Crystal record: B4NP2As (Pm)

This crystal was built from Ga4NP2As (Pm; itself made from GaAs by substitution) by replacing Ga by B.

We optimised the atoms and lattice with plane-wave r2SCAN in our DFT code, keeping the symmetry. For comparison we relaxed it with the hybrid HSE06 (our DFT code) and PBEsol (our DFT code).

Computing times, on virtual CPUs of a shared AMD EPYC server
Method | k-points | One run
r2SCAN (our DFT code) | 5×8×5 | 36 s on 1 CPU
PBEsol (our DFT code) | 5×8×5 | 18 s on 1 CPU
r2SCAN+rVV10 (our DFT code) | 5×8×5 | 81 s on 2 CPUs
mTASK (VASP) | 5×8×5 | not given
HSE06 (our DFT code) | 3×5×3 | 43 s on 1 CPU
r2SCANh (our DFT code) | 3×5×3 | 59 s on 1 CPU
One run is the wall time to compute the 8-atom cell from scratch, at fixed geometry with those k-points, plus any analysis of its bands, orbitals and charges, which differs between methods. Semilocal runs correct the energies, forces and stresses of HSE06 (our DFT code) and r2SCANh (our DFT code) for a coarse k-mesh, and a single run's time leaves them out.

A machine-learned potential finds that this structure, once disturbed, distorts and gains at least 50 meV per atom. The formation energy's elemental references include orthorhombic P. The HSE06 k-mesh is coarse, which can put its gap about 0.1 eV off.

Property | r2SCAN | HSE06 | PBEsol
Band gap (eV) | 0.42 | 0.97 | 0.14
Formation energy (eV/atom) | −0.217 | −0.215 | −0.218
Volume per atom (Å³) | 10.62 | 10.49 | 10.48
Bulk modulus (GPa) | n/a | n/a | 184

In r2SCAN the gap is nearly direct; the valence edge is mainly B p and As p; the conduction edge is mainly B p and B s.

At 0 K, r2SCAN finds no imaginary vibration at the zone centre, though the machine-learned potential PET-MAD-S 1.6 finds it unstable, with imaginary vibration in a supercell of 64 atoms (down to 102i cm⁻¹).

The crystal is monoclinic (Pm). Its primitive cell in JSON:
{"lattice_angstrom": [[5.1091, 0.0, 0.0046], [0.0, 3.0955, 0.0], [0.0049, 0.0, 5.3697]], "species": ["N", "P", "P", "B", "B", "B", "B", "As"], "fractional": [[0.1258, 0.5, 0.161], [0.6311, 0.5, 0.8438], [0.6157, 0.0, 0.3191], [0.0118, 0.5, 0.8844], [0.4493, 0.5, 0.163], [0.011, 0.0, 0.294], [0.5271, 0.0, 0.6644], [0.1322, 0.0, 0.6703]]}